Computed properties of Zn2Sn2SiO8 (C2/m)

This crystal was derived from Cd2Sn2SiO8 (C2/m; itself made from Ga4GeO8 by substitution) by replacing Cd by Zn.

The geometry is from r2SCAN (VASP, 520 eV cutoff) under symmetry constraints. Single-point runs followed with the hybrid HSE06 (VASP). Values from PBEsol (VASP) follow a separate relaxation.

Computing times, on virtual CPUs of a shared Intel Xeon server
Method | k-points | One run
r2SCAN (VASP) | 9×9×9 | not given
r2SCAN (GPAW) | 9×9×9 | 2.1 h on 8 CPUs
PBEsol (VASP) | 9×9×9 | not given
r2SCAN+D3(BJ) (GPAW) | 9×9×9 | 1.7 h on 8 CPUs
HSE06 (VASP) | 5×5×5 | not given
One run is the wall time to compute the 13-atom cell from scratch, at fixed geometry with those k-points, plus any analysis of its bands, orbitals and charges, which differs between methods.

The cell's proportions changed by 25% as it relaxed. A machine-learned potential finds that this structure, once disturbed, distorts and gains at least 51 meV per atom.

The crystal is monoclinic (C2/m). Its primitive cell in extended XYZ format, in Å:
13
Lattice="0 -3.0735 0 -5.5486 1.5367 -0.1968 -0.8451 1.5367 -9.2639" pbc="T T T"
O -2.896 -1.537 -2.725
O -3.498 1.537 -6.735
O -4.369 0 -0.324
O -2.025 0 -9.137
O -4.97 0 -4.255
O -0.831 -1.537 -7.522
O -5.563 1.537 -1.939
O -1.424 0 -5.205
Si 0 0 0
Zn -1.458 -1.537 -3.958
Zn -4.936 1.537 -5.502
Sn -4.176 0 -2.371
Sn -2.218 0 -7.09

Property | r2SCAN | HSE06 | PBEsol
Band gap (eV) | 2.20 | 3.33 | 1.49
Formation energy (eV/atom) | −1.863 | n/a | −1.754
Volume per atom (Å³) | 12.11 | n/a | 12.40
Harmonic-mean electron mass (m_e) | 0.301 | n/a | 0.283

In r2SCAN the gap is indirect; the valence edge is mainly O p; the conduction edge is mainly O s and Sn s.

At 0 K, the machine-learned potential MACE-MPA-0 finds it unstable, with imaginary vibration at the zone centre (down to 207i cm⁻¹).